Relaxed structures from a DFT study of interstitial Cl in C (Fd-3m)

They can include metastable forms and reference structures, such as a clean host or a free molecule. Learned potentials proposed many of the starting structures, and made any amorphous part.

A periodic cell (C280Cl, net moment 1 μB), relaxed in r2SCAN with forces of up to 0.19 eV/Å left:
281
Lattice="0 -7.1195 10.6792 -7.1195 -10.6792 0 10.6792 0 -7.1195" pbc="T T T"
C 9.228 -1.476 -6.76
C 4.908 -7.548 -5.778
C 6.68 -5.778 -5.781
C 8.448 -4.007 -5.791
C 8.407 -0.448 -5.793
C 2.919 -9.08 -5.519
C 5.793 -6.665 -4.887
C 7.567 -4.89 -4.892
C 5.779 -3.118 -4.894
C 9.345 -3.105 -4.906
C 7.547 -1.339 -4.896
C 2.144 -10.163 -4.788
C 4.002 -8.391 -4.83
C 3.111 -11.086 -4.007
C 4.908 -9.338 -3.988
C 6.684 -7.558 -3.999
C 4.896 -5.773 -3.997
C 6.677 -4 -4.004
C 4.894 -2.226 -4.004
C 8.455 -2.217 -4.013
C 6.665 -0.442 -4.002
C 1.272 -9.317 -3.937
C 3.113 -7.506 -3.95
C 2.226 -12.004 -3.122
C 0.414 -10.226 -3.083
C 4.007 -10.223 -3.108
C 2.21 -8.428 -3.079
C 5.789 -8.447 -3.108
C 0.438 -6.666 -3.108
C 7.569 -6.67 -3.113
C 4 -6.642 -3.086
C 2.224 -4.884 -3.106
C 5.788 -4.889 -3.113
C 4.008 -3.114 -3.113
C 7.57 -3.111 -3.118
C 5.789 -1.337 -3.116
C 3.115 -12.899 -2.229
C -2.21 -11.125 -2.23
C 1.33 -11.119 -2.22
C 4.893 -11.122 -2.223
C -0.459 -9.339 -2.206
C 3.109 -9.334 -2.215
C 4.888 -7.554 -2.223
C 1.327 -7.547 -2.206
C -0.447 -5.782 -2.224
C 3.114 -5.764 -2.207
C 6.674 -5.782 -2.226
C 1.336 -4.004 -2.225
C 4.899 -4.001 -2.221
C 8.457 -4.003 -2.227
C 3.123 -2.224 -2.223
C 6.682 -2.225 -2.226
C 2.226 -13.795 -1.335
C 0.448 -12.015 -1.333
C 4.002 -12.016 -1.334
C -1.333 -10.231 -1.326
C 2.222 -10.232 -1.331
C 5.78 -10.234 -1.337
C 7.556 -8.457 -1.345
C -3.09 -8.445 -1.336
C 0.441 -8.446 -1.324
C 3.998 -8.449 -1.333
C -1.331 -6.668 -1.333
C 2.222 -6.662 -1.323
C 5.772 -6.673 -1.345
C 0.446 -4.893 -1.336
C 4.005 -4.886 -1.327
C 7.567 -4.894 -1.338
C 2.232 -3.113 -1.333
C 5.796 -3.117 -1.336
C 4.034 -1.341 -1.34
C -3.948 -11.135 -0.455
C 4.882 -9.346 -0.45
C 6.646 -7.567 -0.471
C 8.447 -5.792 -0.453
C -0.445 -4.008 -0.454
C 3.114 -14.692 -0.442
C 1.337 -12.907 -0.444
C 4.891 -12.911 -0.443
C -0.438 -11.123 -0.441
C 3.11 -11.128 -0.445
C -2.208 -9.338 -0.438
C 1.333 -9.341 -0.441
C -0.442 -7.556 -0.438
C 3.11 -7.56 -0.442
C -3.95 -7.52 -0.439
C -2.213 -5.772 -0.444
C 1.336 -5.777 -0.44
C 4.891 -5.782 -0.446
C 3.123 -4.001 -0.44
C 6.68 -4.009 -0.445
C 1.344 -2.226 -0.444
C 4.915 -2.232 -0.445
C 0.45 -13.8 0.447
C -1.321 -12.017 0.447
C 2.224 -12.02 0.447
C 5.777 -12.02 0.442
C 0.449 -10.233 0.449
C 3.996 -10.239 0.442
C 2.222 -8.452 0.446
C 5.764 -8.461 0.431
C -4.79 -8.387 0.449
C 0.448 -6.667 0.449
C 4 -6.673 0.443
C 7.519 -6.688 0.4
C -3.084 -6.648 0.448
C -1.328 -4.888 0.442
C 2.227 -4.889 0.446
C 5.785 -4.9 0.442
C 9.343 -4.907 0.45
C 0.451 -3.114 0.434
C 4.03 -3.129 0.448
C 4.003 -13.806 0.453
C -6.031 -10.153 0.526
C -3.081 -10.23 0.452
C -1.323 -8.446 0.452
C 2.312 -1.374 0.451
C 8.368 -7.599 1.244
C 1.334 -14.695 1.341
C -3.956 -12.931 1.335
C -0.438 -12.908 1.337
C 3.111 -12.914 1.341
C -2.203 -11.124 1.341
C 1.336 -11.127 1.336
C 4.88 -11.134 1.331
C 6.641 -9.363 1.316
C -0.437 -9.341 1.339
C 3.11 -9.346 1.333
C 1.336 -7.561 1.337
C 4.883 -7.568 1.329
C -2.203 -7.548 1.343
C -0.439 -5.776 1.337
C 3.114 -5.782 1.335
C 6.66 -5.793 1.322
C 10.226 -5.829 1.333
C 1.339 -4 1.333
C 4.905 -4.013 1.333
C -0.452 -2.223 1.292
C -5.559 -11.156 1.4
C -3.939 -9.322 1.36
C 9.229 -6.76 2.083
C -1.332 -13.798 2.225
C 2.224 -13.806 2.235
C -6.658 -11.971 2.189
C -3.087 -12.017 2.235
C 0.448 -12.016 2.226
C 3.998 -12.023 2.226
C 5.763 -10.251 2.217
C -1.321 -10.232 2.231
C 2.224 -10.236 2.224
C 0.451 -8.451 2.227
C 3.997 -8.458 2.221
C 7.513 -8.486 2.193
C -3.079 -8.439 2.24
C -1.322 -6.664 2.23
C 2.225 -6.672 2.225
C 5.771 -6.68 2.216
C 0.45 -4.887 2.224
C 4.005 -4.896 2.223
C 7.546 -4.899 2.22
C 2.233 -3.112 2.22
C 4.018 -15.613 2.266
C -4.791 -10.232 2.294
C 1.289 -16.472 3.11
C -0.456 -14.681 3.115
C -5.782 -12.889 3.104
C -2.216 -12.906 3.118
C 1.329 -12.903 3.12
C 4.886 -12.912 3.12
C 6.644 -11.152 3.11
C -0.44 -11.124 3.118
C 3.11 -11.128 3.114
C 4.882 -9.352 3.11
C 8.366 -9.435 3.08
C -2.203 -9.338 3.128
C 1.337 -9.345 3.115
C -0.436 -7.559 3.118
C 3.112 -7.565 3.113
C 6.65 -7.577 3.102
C -2.22 -5.779 3.116
C 1.337 -5.781 3.115
C 4.888 -5.787 3.112
C -0.443 -3.996 3.108
C 3.115 -4.003 3.114
C 3.108 -14.691 3.153
C -3.948 -11.119 3.159
Cl 3.184 -17.426 3.937
C -1.345 -15.573 4.003
C -3.116 -13.794 4.004
C 0.411 -13.766 4.011
C 4.004 -13.794 4.016
C -4.887 -12.007 4.009
C -1.338 -12.009 4.008
C 2.223 -12.014 4.007
C 5.771 -12.027 4.005
C 7.516 -10.279 3.993
C -3.087 -10.232 4.029
C 0.449 -10.234 4.005
C 3.999 -10.239 4.003
C -1.323 -8.451 4.01
C 2.226 -8.456 4.004
C 5.77 -8.463 3.999
C 0.45 -6.672 4.005
C 4.001 -6.677 4.002
C 7.532 -6.678 3.999
C -1.331 -4.889 4.002
C 2.226 -4.893 4.004
C 0.446 -3.105 3.996
C 2.142 -15.472 4.075
C -0.461 -16.459 4.896
C -2.232 -14.683 4.894
C 1.272 -14.617 4.919
C -4.007 -12.905 4.895
C -0.462 -12.89 4.894
C 3.111 -12.897 4.905
C -2.216 -11.123 4.902
C 1.334 -11.125 4.895
C 4.888 -11.127 4.896
C 6.656 -9.355 4.889
C -4.003 -9.342 4.896
C -0.439 -9.347 4.895
C 3.114 -9.347 4.893
C -2.224 -7.564 4.893
C 1.338 -7.565 4.893
C 4.889 -7.567 4.892
C -0.443 -5.783 4.892
C 3.113 -5.786 4.893
C 1.335 -4.001 4.89
C -3.118 -15.575 5.782
C 0.41 -15.553 5.804
C -4.897 -13.796 5.784
C -1.349 -13.789 5.785
C 2.21 -13.76 5.808
C -3.119 -12.016 5.783
C 0.438 -12.014 5.782
C 4.003 -12.01 5.789
C -1.333 -10.244 5.779
C 2.227 -10.236 5.783
C 0.449 -8.458 5.78
C 4.005 -8.457 5.782
C -1.335 -6.676 5.779
C 2.227 -6.677 5.783
C 5.78 -6.673 5.781
C 0.446 -4.895 5.783
C -2.219 -16.462 6.666
C -4.008 -14.686 6.674
C -0.464 -14.672 6.683
C -2.234 -12.907 6.671
C 1.328 -12.886 6.687
C -4.014 -11.13 6.668
C -0.447 -11.137 6.661
C 3.115 -11.12 6.679
C -2.236 -9.361 6.652
C 1.337 -9.35 6.668
C -0.448 -7.575 6.662
C 3.121 -7.566 6.67
C 1.336 -5.789 6.671
C -3.091 -17.353 7.547
C 0.443 -10.263 7.537
C -1.356 -8.482 7.521
C -4.89 -15.582 7.562
C -1.34 -15.568 7.57
C -3.12 -13.796 7.564
C -1.341 -12.025 7.555
C -3.128 -10.247 7.552
C 2.232 -8.458 7.561
C 0.447 -6.686 7.557
C -3.96 -16.465 8.424
C -2.239 -11.146 8.436
C -0.451 -9.4 8.396
C 1.342 -7.564 8.447
C -5.786 -14.7 8.467
C -2.22 -14.678 8.455
C -4.013 -12.91 8.451
C -4.809 -17.35 9.302
C -3.124 -12.025 9.339
C -1.356 -10.275 9.316
C 0.438 -8.519 9.278
C -4.891 -13.795 9.351
C -0.69 -7.859 9.938
C -5.561 -16.399 10.201

A periodic cell (C128Cl, net moment 1 μB), relaxed in r2SCAN with forces of up to 0.26 eV/Å left:
129
Lattice="7.1195 -7.1195 0 7.1195 0 7.1195 0 -7.1195 7.1195" pbc="T T T"
C 6.701 -5.787 1.334
C 3.109 -2.225 1.344
C 1.34 -0.449 1.334
C 4.971 -3.901 1.406
C 7.565 -8.457 2.224
C 5.819 -6.675 2.22
C 2.208 -3.106 2.228
C 4.19 -4.633 2.486
C 6.684 -7.566 3.116
C 8.459 -5.784 3.118
C 6.706 -3.988 3.132
C 1.327 -2.221 3.119
C 4.903 -2.207 3.128
C 3.11 -0.446 3.116
C 4.97 -5.715 3.219
C 3.111 -3.951 3.169
C 7.55 -10.232 4.008
C 9.338 -8.454 4.007
C 5.775 -8.448 4
C 7.565 -6.673 4.008
C 4.003 -6.64 3.999
C 2.208 -4.893 4.014
C 3.994 -3.08 4.04
C 5.835 -4.876 4.061
C 6.662 -9.344 4.896
C 4.884 -7.559 4.887
C 8.448 -7.565 4.895
C 3.109 -5.776 4.896
C 6.683 -5.78 4.908
C 10.23 -5.794 4.894
C 1.327 -4.002 4.899
C 4.902 -3.992 4.913
C 8.461 -4.009 4.901
C 3.115 -2.225 4.895
C 6.684 -2.228 4.893
C 4.907 -0.462 4.87
C 11.118 -8.491 5.749
C 7.566 -12.016 5.783
C 5.775 -10.24 5.792
C 9.338 -10.233 5.786
C 3.999 -8.456 5.784
C 7.551 -8.455 5.785
C 2.226 -6.674 5.782
C 5.77 -6.673 5.781
C 9.334 -6.674 5.783
C 3.999 -4.889 5.787
C 7.54 -4.899 5.772
C 5.784 -3.12 5.784
C 12.112 -5.865 6.547
C 10.234 -7.62 6.62
C 8.38 -5.784 6.641
C 6.684 -11.124 6.675
C 4.884 -9.353 6.681
C 8.448 -9.345 6.674
C 3.113 -7.566 6.674
C 6.645 -7.572 6.669
C 1.34 -5.786 6.672
C 4.883 -5.784 6.673
C 3.11 -4.005 6.674
C 6.661 -4.004 6.673
C 10.225 -4.043 6.715
C 4.907 -2.25 6.659
C 8.461 -2.232 6.677
C 6.713 -0.467 6.653
C 11.342 -6.96 7.28
C 12.967 -8.524 7.541
C 9.134 -4.838 7.53
C 7.578 -13.802 7.558
C 5.819 -12.02 7.565
C 9.342 -12.014 7.565
C 4.003 -10.24 7.601
C 7.565 -10.231 7.567
C 11.119 -10.237 7.557
C 2.226 -8.458 7.566
C 5.77 -8.459 7.567
C 9.334 -8.458 7.565
C 3.997 -6.676 7.564
C 7.511 -6.687 7.553
C 5.765 -4.894 7.563
C 7.536 -3.099 7.568
C 10.23 -9.345 8.446
C 12.112 -7.691 8.377
Cl 11.075 -5.828 8.407
C 6.686 -2.241 8.448
C 8.459 -11.122 8.456
C 6.683 -9.331 8.46
C 4.883 -7.567 8.456
C 8.38 -7.6 8.456
C 3.111 -5.785 8.455
C 6.641 -5.784 8.456
C 9.601 -5.72 8.521
C 4.883 -4.004 8.454
C 8.366 -3.955 8.454
C 9.342 -13.795 9.345
C 7.575 -12.01 9.35
C 11.116 -12.014 9.345
C 9.345 -10.232 9.342
C 12.888 -10.23 9.343
C 7.541 -8.468 9.341
C 11.126 -8.45 9.306
C 5.766 -6.677 9.346
C 5.835 -10.178 9.364
C 3.999 -8.454 9.351
C 9.135 -6.712 9.402
C 7.502 -4.879 9.361
C 10.232 -11.124 10.235
C 8.461 -9.339 10.231
C 12.004 -9.336 10.229
C 6.662 -7.567 10.235
C 10.225 -7.525 10.198
C 4.883 -5.786 10.236
C 6.641 -3.996 10.244
C 8.367 -5.786 10.285
C 11.119 -13.802 11.121
C 9.345 -12.017 11.127
C 12.888 -12.016 11.129
C 7.585 -10.228 11.131
C 11.118 -10.234 11.125
C 5.784 -8.456 11.12
C 9.352 -8.445 11.114
C 7.536 -6.672 11.141
C 12.004 -11.131 12.024
C 10.236 -9.345 12.014
C 8.461 -7.563 12.008
C 6.687 -5.791 11.999
C 12.968 -13.819 12.835
C 11.126 -12.054 12.909
C 9.352 -10.246 12.915
C 7.588 -8.465 12.894

A periodic cell (C128Cl, charge +1), relaxed in HSE06:
129
Lattice="7.1195 -7.1195 0 7.1195 0 7.1195 0 -7.1195 7.1195" pbc="T T T"
Cl 6.687 -7.105 0.433
C 4.898 -3.992 1.339
C 3.122 -2.219 1.329
C 1.498 -0.387 1.425
C 6.737 -5.574 1.506
C 7.577 -8.425 2.217
C 4.004 -4.891 2.225
C 2.223 -3.108 2.216
C 5.774 -6.642 2.301
C 6.686 -7.547 3.13
C 4.886 -5.769 3.142
C 3.111 -4.002 3.108
C 6.689 -3.967 3.15
C 1.335 -2.217 3.106
C 4.891 -2.232 3.092
C 3.141 -0.436 3.13
C 8.495 -5.756 3.161
C 7.563 -10.229 3.999
C 5.793 -8.45 4.008
C 9.34 -8.449 3.997
C 4.001 -6.671 4.015
C 7.58 -6.661 4.018
C 2.222 -4.896 4.001
C 5.788 -4.889 4.013
C 3.999 -3.12 3.992
C 6.67 -2.28 4.834
C 4.831 -0.465 4.809
C 6.682 -9.34 4.896
C 4.904 -7.559 4.896
C 8.46 -7.56 4.897
C 3.115 -5.786 4.895
C 6.684 -5.779 4.9
C 10.248 -5.782 4.904
C 1.331 -4.005 4.889
C 4.888 -4.023 4.882
C 8.466 -3.996 4.907
C 3.092 -2.235 4.873
C 7.566 -12.014 5.797
C 5.794 -10.228 5.789
C 9.337 -10.236 5.779
C 11.083 -8.477 5.751
C 4.017 -8.447 5.786
C 7.568 -8.449 5.785
C 2.238 -6.668 5.795
C 5.792 -6.671 5.785
C 9.347 -6.672 5.785
C 4.005 -4.899 5.783
C 7.572 -4.893 5.788
C 5.765 -3.155 5.756
C 6.442 -0.754 6.275
C 4.802 -2.324 6.627
C 6.691 -11.11 6.682
C 4.904 -9.338 6.677
C 8.458 -9.339 6.672
C 3.136 -7.555 6.675
C 6.682 -7.559 6.674
C 10.228 -7.571 6.664
C 4.905 -5.783 6.673
C 8.462 -5.783 6.675
C 12.025 -5.807 6.664
C 1.445 -5.686 6.679
C 3.127 -3.995 6.674
C 6.674 -4.014 6.665
C 10.245 -4.002 6.681
C 8.45 -2.218 6.678
C 12.744 -8.656 7.504
C 5.811 -11.973 7.585
C 9.412 -11.95 7.574
C 11.094 -10.264 7.557
C 4.011 -10.228 7.566
C 7.578 -10.217 7.571
C 9.343 -8.453 7.561
C 2.248 -8.427 7.569
C 5.794 -8.45 7.564
C 4.023 -6.663 7.569
C 7.57 -6.672 7.564
C 11.113 -6.683 7.56
C 5.789 -4.896 7.563
C 9.349 -4.892 7.564
C 7.563 -3.123 7.554
C 7.975 -13.483 7.803
C 8.457 -4.003 8.45
C 6.662 -2.257 8.429
C 8.49 -11.076 8.476
C 6.683 -9.336 8.456
C 10.232 -9.343 8.455
C 4.906 -7.56 8.451
C 8.461 -7.561 8.452
C 11.944 -7.591 8.469
C 3.165 -5.757 8.475
C 6.681 -5.783 8.451
C 10.237 -5.783 8.452
C 4.902 -4.004 8.453
C 5.791 -10.227 9.344
C 12.905 -10.238 9.347
C 4.01 -8.45 9.338
C 7.572 -8.448 9.341
C 5.792 -6.672 9.34
C 9.347 -6.672 9.343
C 7.567 -4.893 9.34
C 9.434 -13.767 9.414
C 11.152 -11.998 9.355
C 7.619 -11.909 9.445
C 9.362 -10.209 9.357
C 11.103 -8.462 9.359
C 10.253 -11.111 10.246
C 8.463 -9.332 10.24
C 12.021 -9.34 10.24
C 6.677 -7.568 10.221
C 10.232 -7.56 10.242
C 4.907 -5.781 10.234
C 8.458 -5.784 10.228
C 6.681 -4.005 10.233
C 11.112 -13.796 11.105
C 12.913 -12.012 11.124
C 7.57 -10.237 11.119
C 11.136 -10.229 11.135
C 5.769 -8.474 11.081
C 9.35 -8.445 11.129
C 7.569 -6.678 11.111
C 9.37 -11.997 11.154
C 12.03 -11.123 12.022
C 10.244 -9.335 12.022
C 8.454 -7.563 12.007
C 6.678 -5.805 11.996
C 12.819 -13.849 12.747
C 7.566 -8.544 12.805
C 11.136 -12.014 12.911
C 9.355 -10.227 12.914

A periodic cell (C128Cl, net moment 1 μB), relaxed in HSE06:
129
Lattice="7.1195 -7.1195 0 7.1195 0 7.1195 0 -7.1195 7.1195" pbc="T T T"
Cl 6.728 -6.731 0.397
C 3.139 -2.237 1.33
C 4.846 -3.95 1.352
C 1.546 -0.481 1.393
C 6.49 -5.525 1.593
C 7.576 -8.414 2.188
C 3.975 -4.878 2.24
C 2.219 -3.109 2.22
C 5.71 -6.607 2.325
C 6.676 -7.529 3.108
C 8.471 -5.781 3.123
C 3.095 -3.998 3.12
C 6.685 -3.97 3.149
C 1.328 -2.215 3.103
C 4.896 -2.226 3.109
C 3.144 -0.441 3.132
C 4.846 -5.766 3.169
C 7.563 -10.234 4.004
C 9.339 -8.451 3.998
C 5.795 -8.448 3.996
C 3.996 -6.669 4.017
C 7.571 -6.665 4.005
C 2.219 -4.898 4.009
C 5.777 -4.882 4.021
C 3.996 -3.117 4.002
C 4.831 -0.468 4.825
C 6.681 -9.344 4.893
C 4.909 -7.562 4.89
C 8.453 -7.563 4.891
C 3.138 -5.788 4.881
C 6.68 -5.778 4.895
C 10.233 -5.786 4.892
C 1.328 -4.015 4.904
C 4.895 -4.009 4.892
C 8.46 -4.002 4.895
C 6.68 -2.26 4.858
C 3.092 -2.235 4.884
C 7.575 -12.05 5.823
C 5.795 -10.242 5.79
C 9.338 -10.24 5.786
C 4.034 -8.46 5.778
C 7.567 -8.455 5.783
C 11.087 -8.475 5.762
C 2.297 -6.672 5.751
C 5.796 -6.673 5.782
C 9.339 -6.675 5.781
C 4.017 -4.894 5.782
C 7.569 -4.894 5.783
C 5.772 -3.138 5.768
C 6.451 -0.731 6.388
C 1.544 -5.724 6.638
C 4.83 -2.295 6.649
C 6.677 -11.13 6.708
C 4.909 -9.348 6.676
C 8.454 -9.347 6.675
C 3.167 -7.575 6.663
C 6.682 -7.564 6.673
C 10.221 -7.571 6.667
C 4.913 -5.783 6.672
C 8.457 -5.783 6.673
C 11.981 -5.789 6.673
C 3.144 -3.987 6.677
C 6.679 -4.007 6.666
C 10.234 -4.001 6.676
C 8.464 -2.226 6.675
C 12.804 -8.58 7.486
C 9.432 -11.962 7.563
C 5.711 -11.915 7.63
C 3.997 -10.221 7.569
C 7.571 -10.233 7.572
C 11.112 -10.249 7.558
C 2.298 -8.487 7.566
C 5.796 -8.456 7.565
C 9.339 -8.457 7.563
C 4.037 -6.673 7.565
C 7.568 -6.674 7.564
C 11.099 -6.676 7.562
C 1.083 -6.597 7.639
C 5.796 -4.893 7.563
C 9.34 -4.891 7.565
C 7.568 -3.115 7.555
C 11.979 -7.565 8.449
C 6.673 -2.219 8.415
C 8.471 -11.114 8.457
C 6.681 -9.343 8.46
C 10.233 -9.346 8.452
C 4.913 -7.566 8.455
C 8.456 -7.564 8.454
C 3.176 -5.768 8.47
C 6.682 -5.784 8.454
C 10.224 -5.779 8.458
C 4.91 -3.999 8.452
C 8.453 -4.002 8.452
C 9.352 -10.229 9.348
C 12.914 -10.225 9.338
C 4.018 -8.456 9.344
C 7.569 -8.455 9.344
C 11.113 -8.454 9.345
C 5.796 -6.675 9.345
C 9.34 -6.673 9.346
C 7.566 -4.893 9.345
C 9.433 -13.794 9.395
C 7.569 -11.959 9.398
C 11.157 -12.004 9.353
C 5.777 -10.217 9.356
C 10.249 -11.121 10.237
C 8.46 -9.343 10.236
C 12.023 -9.337 10.228
C 6.679 -7.571 10.231
C 10.233 -7.561 10.237
C 4.91 -5.786 10.239
C 8.453 -5.786 10.236
C 6.68 -4.003 10.234
C 11.112 -13.799 11.108
C 9.352 -12.01 11.128
C 12.914 -12.019 11.133
C 7.564 -10.234 11.124
C 11.136 -10.232 11.125
C 5.773 -8.47 11.1
C 9.351 -8.454 11.124
C 7.568 -6.683 11.123
C 12.023 -11.129 12.02
C 10.248 -9.344 12.014
C 8.464 -7.563 12.012
C 6.673 -5.822 12.019
C 12.805 -13.87 12.779
C 7.564 -8.509 12.848
C 11.114 -12.013 12.903
C 9.35 -10.233 12.903

A periodic cell (C128Cl, charge -1), relaxed in HSE06:
129
Lattice="7.1195 -7.1195 0 7.1195 0 7.1195 0 -7.1195 7.1195" pbc="T T T"
C 6.704 -5.783 1.334
C 3.115 -2.227 1.342
C 1.345 -0.447 1.334
C 4.993 -3.894 1.414
C 7.57 -8.457 2.222
C 5.819 -6.666 2.217
C 2.219 -3.117 2.219
C 4.243 -4.622 2.495
C 6.688 -7.562 3.113
C 8.464 -5.782 3.118
C 6.714 -3.984 3.134
C 1.336 -2.225 3.114
C 4.909 -2.205 3.129
C 3.116 -0.445 3.116
C 4.992 -5.703 3.223
C 3.129 -3.963 3.154
C 7.557 -10.233 4.004
C 9.344 -8.455 4.005
C 5.78 -8.446 3.998
C 7.571 -6.672 4.008
C 4.01 -6.633 3.993
C 2.219 -4.897 4
C 4.001 -3.083 4.035
C 5.847 -4.874 4.067
C 6.669 -9.343 4.894
C 4.889 -7.554 4.883
C 8.456 -7.563 4.896
C 3.115 -5.775 4.89
C 6.689 -5.776 4.907
C 10.234 -5.792 4.897
C 1.337 -4.003 4.892
C 4.91 -3.989 4.913
C 8.463 -4.006 4.901
C 3.124 -2.222 4.894
C 6.689 -2.223 4.894
C 4.91 -0.458 4.874
C 7.57 -12.014 5.779
C 5.781 -10.239 5.79
C 9.345 -10.23 5.781
C 4.004 -8.455 5.781
C 7.557 -8.453 5.784
C 11.121 -8.483 5.754
C 2.23 -6.671 5.78
C 5.775 -6.671 5.779
C 9.339 -6.668 5.788
C 4.003 -4.886 5.784
C 7.537 -4.897 5.767
C 5.786 -3.114 5.785
C 10.248 -7.604 6.634
C 12.111 -5.863 6.565
C 8.377 -5.772 6.63
C 6.689 -11.123 6.675
C 4.888 -9.354 6.682
C 8.456 -9.341 6.673
C 3.117 -7.566 6.671
C 6.649 -7.569 6.668
C 1.345 -5.783 6.67
C 4.887 -5.781 6.671
C 3.116 -4.001 6.672
C 6.664 -4 6.671
C 10.223 -4.047 6.718
C 4.909 -2.243 6.66
C 8.463 -2.23 6.677
C 6.714 -0.463 6.654
C 11.361 -6.944 7.293
C 12.967 -8.515 7.544
C 9.129 -4.847 7.518
C 7.582 -13.798 7.558
C 5.819 -12.019 7.57
C 9.348 -12.011 7.563
C 4.009 -10.244 7.604
C 7.571 -10.228 7.566
C 11.123 -10.233 7.557
C 2.231 -8.457 7.566
C 5.774 -8.458 7.565
C 9.338 -8.449 7.569
C 4 -6.674 7.562
C 7.513 -6.684 7.552
C 5.77 -4.891 7.561
C 7.537 -3.095 7.568
C 10.235 -9.338 8.445
C 12.111 -7.671 8.374
C 8.376 -3.959 8.443
C 6.688 -2.236 8.446
C 8.464 -11.119 8.454
C 6.689 -9.329 8.46
C 4.887 -7.565 8.455
C 8.376 -7.606 8.464
C 3.116 -5.783 8.454
C 6.644 -5.783 8.454
C 9.584 -5.781 8.455
Cl 11.049 -5.783 8.454
C 4.888 -4.001 8.452
C 9.348 -13.794 9.345
C 7.582 -12.006 9.35
C 11.12 -12.01 9.345
C 9.35 -10.228 9.341
C 12.894 -10.227 9.342
C 7.538 -8.471 9.339
C 11.129 -8.441 9.305
C 5.77 -6.676 9.346
C 5.848 -10.17 9.363
C 4.004 -8.453 9.35
C 9.128 -6.718 9.389
C 7.513 -4.882 9.355
C 10.236 -11.119 10.236
C 8.464 -9.336 10.231
C 12.008 -9.331 10.226
C 6.664 -7.566 10.237
C 10.222 -7.518 10.19
C 4.887 -5.784 10.235
C 6.649 -3.997 10.239
C 8.376 -5.794 10.278
C 11.124 -13.799 11.123
C 9.35 -12.014 11.128
C 12.893 -12.014 11.129
C 7.591 -10.225 11.131
C 11.124 -10.23 11.126
C 5.786 -8.452 11.122
C 9.357 -8.44 11.111
C 7.537 -6.668 11.142
C 12.007 -11.13 12.025
C 10.237 -9.343 12.014
C 8.464 -7.56 12.006
C 6.688 -5.79 12
C 12.966 -13.812 12.841
C 11.129 -12.052 12.914
C 9.356 -10.246 12.916
C 7.591 -8.46 12.895

A periodic cell (C128Cl, charge +1), relaxed in DD-RSH-CAM:
129
Lattice="7.1195 -7.1195 0 7.1195 0 7.1195 0 -7.1195 7.1195" pbc="T T T"
Cl 6.686 -7.105 0.435
C 4.899 -3.992 1.339
C 3.123 -2.219 1.329
C 1.497 -0.387 1.424
C 6.735 -5.575 1.505
C 7.577 -8.424 2.218
C 4.004 -4.891 2.225
C 2.223 -3.108 2.216
C 5.774 -6.643 2.302
C 6.686 -7.547 3.131
C 4.886 -5.769 3.142
C 3.111 -4.002 3.108
C 6.69 -3.968 3.149
C 1.336 -2.217 3.106
C 4.892 -2.232 3.093
C 3.141 -0.435 3.13
C 8.494 -5.757 3.16
C 7.563 -10.229 4
C 5.793 -8.45 4.008
C 9.34 -8.448 3.997
C 4.001 -6.671 4.015
C 7.58 -6.661 4.018
C 2.223 -4.896 4.001
C 5.788 -4.888 4.013
C 3.999 -3.12 3.993
C 6.671 -2.279 4.835
C 4.832 -0.463 4.809
C 6.682 -9.341 4.896
C 4.904 -7.559 4.896
C 8.46 -7.56 4.897
C 3.116 -5.786 4.895
C 6.684 -5.779 4.9
C 10.248 -5.783 4.904
C 1.332 -4.005 4.889
C 4.89 -4.022 4.883
C 8.466 -3.996 4.906
C 3.093 -2.234 4.874
C 7.566 -12.014 5.797
C 5.793 -10.228 5.789
C 9.338 -10.236 5.779
C 11.084 -8.476 5.751
C 4.017 -8.448 5.785
C 7.568 -8.449 5.785
C 2.239 -6.668 5.795
C 5.792 -6.671 5.785
C 9.347 -6.672 5.785
C 4.005 -4.899 5.783
C 7.572 -4.893 5.787
C 5.765 -3.155 5.757
C 6.444 -0.752 6.277
C 4.803 -2.322 6.629
C 6.691 -11.109 6.682
C 4.904 -9.338 6.677
C 8.459 -9.339 6.672
C 3.137 -7.555 6.675
C 6.682 -7.559 6.674
C 10.228 -7.571 6.664
C 4.905 -5.783 6.673
C 8.462 -5.783 6.675
C 12.025 -5.808 6.665
C 1.444 -5.687 6.679
C 3.127 -3.995 6.675
C 6.674 -4.014 6.665
C 10.245 -4.002 6.681
C 8.45 -2.219 6.678
C 12.744 -8.656 7.505
C 5.811 -11.973 7.584
C 9.411 -11.951 7.573
C 11.095 -10.263 7.556
C 4.011 -10.228 7.566
C 7.578 -10.217 7.571
C 9.343 -8.453 7.561
C 2.249 -8.426 7.569
C 5.794 -8.45 7.564
C 4.023 -6.663 7.569
C 7.57 -6.671 7.564
C 11.112 -6.683 7.56
C 5.789 -4.896 7.563
C 9.348 -4.892 7.564
C 7.563 -3.124 7.554
C 7.972 -13.485 7.8
C 8.458 -4.003 8.45
C 6.663 -2.258 8.429
C 8.489 -11.077 8.476
C 6.684 -9.336 8.455
C 10.232 -9.344 8.455
C 4.906 -7.56 8.451
C 8.461 -7.561 8.452
C 11.944 -7.59 8.468
C 3.164 -5.758 8.475
C 6.681 -5.783 8.451
C 10.237 -5.782 8.452
C 4.902 -4.004 8.453
C 5.791 -10.227 9.344
C 12.905 -10.238 9.347
C 4.01 -8.45 9.338
C 7.572 -8.448 9.341
C 5.792 -6.672 9.34
C 9.347 -6.672 9.343
C 7.567 -4.893 9.34
C 9.433 -13.769 9.413
C 11.151 -11.999 9.354
C 7.617 -11.91 9.443
C 9.361 -10.21 9.356
C 11.103 -8.462 9.358
C 10.253 -11.112 10.245
C 8.463 -9.333 10.239
C 12.021 -9.34 10.239
C 6.677 -7.568 10.221
C 10.232 -7.56 10.242
C 4.907 -5.782 10.234
C 8.458 -5.784 10.228
C 6.681 -4.005 10.233
C 11.112 -13.797 11.105
C 12.913 -12.012 11.124
C 7.569 -10.237 11.119
C 11.135 -10.229 11.134
C 5.769 -8.473 11.082
C 9.35 -8.445 11.129
C 7.569 -6.678 11.111
C 9.369 -11.998 11.153
C 12.03 -11.123 12.022
C 10.244 -9.336 12.022
C 8.453 -7.563 12.007
C 6.678 -5.805 11.996
C 12.821 -13.849 12.748
C 7.566 -8.544 12.806
C 11.136 -12.014 12.911
C 9.354 -10.227 12.913
